Relaxed structures: PdSe2

In PdSe2, one Pd atom in 9 was replaced by Ni, Sn or Pt. All runs used one cell of 27 atoms, in which the atoms and the lattice relaxed.

PdSe2 (P-3m1), relaxed in r2SCAN+rVV10 (our DFT code):
{"group": "P-3m1", "cell": {"a": 3.747, "c": 4.918}, "sites": [["Pd", "1a", 0, 0, 0], ["Se", "2d", "1/3", "2/3", 0.7361]]}

PdSe2 (P-3m1), relaxed in SCAN+rVV10 (VASP):
{"group": "P-3m1", "cell": {"a": 3.739, "c": 4.943}, "sites": [["Pd", "1a", 0, 0, 0], ["Se", "2d", "1/3", "2/3", 0.74]]}

Ni substituting for Pd in PdSe2 (P-3m1), 1 in 9, relaxed in r2SCAN+rVV10 (our DFT code):
{"group": "R-3m", "cell": {"a": 11.181, "c": 14.771}, "sites": [["Ni", "3a", 0, 0, 0], ["Pd", "6c", 0, 0, 0.334], ["Pd", "18f", 0, 0.3309, 0], ["Se", "18h", 0.1059, 0.2119, 0.9145], ["Se", "18h", 0.1103, 0.5552, 0.2448], ["Se", "18h", 0.1109, 0.5554, 0.9124]]}

Ni substituting for Pd in PdSe2 (P-3m1), 1 in 9, relaxed in rVV10 (our DFT code):
{"group": "R-3m", "cell": {"a": 11.434, "c": 14.939}, "sites": [["Ni", "3a", 0, 0, 0], ["Pd", "6c", 0, 0, 0.334], ["Pd", "18f", 0, 0.3309, 0], ["Se", "18h", 0.1058, 0.2115, 0.9137], ["Se", "18h", 0.1103, 0.5551, 0.2441], ["Se", "18h", 0.111, 0.5555, 0.9115]]}

Ni substituting for Pd in PdSe2 (P-3m1), 1 in 9, relaxed in SCAN+rVV10 (VASP):
{"group": "R-3m", "cell": {"a": 11.154, "c": 14.875}, "sites": [["Ni", "3a", 0, 0, 0], ["Pd", "6c", 0, 0, 0.334], ["Pd", "18f", 0, 0.3311, 0], ["Se", "18h", 0.1061, 0.2122, 0.9158], ["Se", "18h", 0.1104, 0.5552, 0.2463], ["Se", "18h", 0.111, 0.5555, 0.9137]]}

Sn substituting for Pd in PdSe2 (P-3m1), 1 in 9, relaxed in r2SCAN+rVV10 (our DFT code):
{"group": "R-3m", "cell": {"a": 11.28, "c": 15.126}, "sites": [["Pd", "6c", 0, 0, 0.3331], ["Pd", "18f", 0, 0.3347, 0], ["Se", "18h", 0.1001, 0.5501, 0.5761], ["Se", "18h", 0.1105, 0.2209, 0.5802], ["Se", "18h", 0.1107, 0.5554, 0.9139], ["Sn", "3a", 0, 0, 0]]}

Sn substituting for Pd in PdSe2 (P-3m1), 1 in 9, relaxed in rVV10 (our DFT code):
{"group": "R-3m", "cell": {"a": 11.559, "c": 15.154}, "sites": [["Pd", "6c", 0, 0, 0.3334], ["Pd", "18f", 0, 0.3349, 0], ["Se", "18h", 0.0988, 0.5494, 0.5747], ["Se", "18h", 0.1104, 0.2209, 0.5784], ["Se", "18h", 0.1108, 0.5554, 0.9127], ["Sn", "3a", 0, 0, 0]]}

Sn substituting for Pd in PdSe2 (P-3m1), 1 in 9, relaxed in SCAN+rVV10 (VASP):
{"group": "R-3m", "cell": {"a": 11.248, "c": 15.32}, "sites": [["Pd", "6c", 0, 0, 0.3331], ["Pd", "18f", 0, 0.3345, 0], ["Se", "18h", 0.0993, 0.5497, 0.5774], ["Se", "18h", 0.1106, 0.2212, 0.5823], ["Se", "18h", 0.1107, 0.5553, 0.9157], ["Sn", "3a", 0, 0, 0]]}

Pt substituting for Pd in PdSe2 (P-3m1), 1 in 9, relaxed in r2SCAN+rVV10 (our DFT code):
{"group": "R-3m", "cell": {"a": 11.24, "c": 14.827}, "sites": [["Pd", "6c", 0, 0, 0.3335], ["Pd", "18f", 0, 0.3326, 0], ["Pt", "3a", 0, 0, 0], ["Se", "18h", 0.1101, 0.2203, 0.9125], ["Se", "18h", 0.1107, 0.5554, 0.9128], ["Se", "18h", 0.1108, 0.5554, 0.2457]]}

Pt substituting for Pd in PdSe2 (P-3m1), 1 in 9, relaxed in rVV10 (our DFT code):
{"group": "R-3m", "cell": {"a": 11.495, "c": 14.984}, "sites": [["Pd", "6c", 0, 0, 0.3336], ["Pd", "18f", 0, 0.3325, 0], ["Pt", "3a", 0, 0, 0], ["Se", "18h", 0.11, 0.2199, 0.9115], ["Se", "18h", 0.1107, 0.5554, 0.2448], ["Se", "18h", 0.1108, 0.5554, 0.9119]]}

Pt substituting for Pd in PdSe2 (P-3m1), 1 in 9, relaxed in SCAN+rVV10 (VASP):
{"group": "R-3m", "cell": {"a": 11.21, "c": 14.908}, "sites": [["Pd", "6c", 0, 0, 0.3338], ["Pd", "18f", 0, 0.3326, 0], ["Pt", "3a", 0, 0, 0], ["Se", "18h", 0.1099, 0.2197, 0.9139], ["Se", "18h", 0.1108, 0.5554, 0.9142], ["Se", "18h", 0.1108, 0.5554, 0.2468]]}
